Crystal record: MnFeAlSb (P21)

The starting structure is that of MnSi (P2_13), with half of the Mn replaced by Fe and Si replaced by equal parts of Al and Sb in one ordered arrangement.

Structure relaxed by PBE in the program VASP. Relaxed separately: the machine-learned potential SevenNet-0.

Computing times, on virtual CPUs of a shared server
Method | k-points | One run
PBE (VASP) | 8×8×8 | 2.6 min on 12 CPUs
SevenNet-0 | n/a | under 1 s on 1 CPU
One run is the wall time to compute the 8-atom cell from scratch, at fixed geometry with those k-points, plus any analysis of its bands, orbitals and charges, which differs between methods.

The density of states is a broadened average over interpolated bands, and can be 20% or more from the value at the Fermi level itself. The formation energy's elemental references include antiferromagnetic fcc Mn. The spins were started parallel, and another order may lie lower. The k-mesh alone can make changes of about 3% in the density of states, so its trend here is hardly resolved.

The crystal is monoclinic (P21). Its primitive cell in extended XYZ format, in Å:
8
Lattice="-0.0034 0 -4.8719 0 4.9399 0 4.9121 0 -0.0001" pbc="T T T"
Al 4.464 4.182 -3.158
Al 0.445 1.712 -1.714
Mn 0.5 4.263 -0.677
Mn 4.408 1.793 -4.195
Fe 3.085 0.688 -1.705
Fe 1.824 3.158 -3.167
Sb 1.975 0.747 -4.011
Sb 2.934 3.217 -0.861

Formation energy (eV/atom): PBE gives −0.018, SevenNet-0 gives −0.055
Spin moment per atom (μB): PBE gives 0.82
Volume per atom (Å³): PBE gives 14.78, SevenNet-0 gives 14.65
Bulk modulus (GPa): SevenNet-0 gives 101
Density of states at E_F (states/eV per atom): PBE gives 0.78

It has no band gap in PBE, and the states at the Fermi level are mainly Fe d and Mn d.

At 0 K, SevenNet-0 finds no imaginary vibration in a supercell of 64 atoms.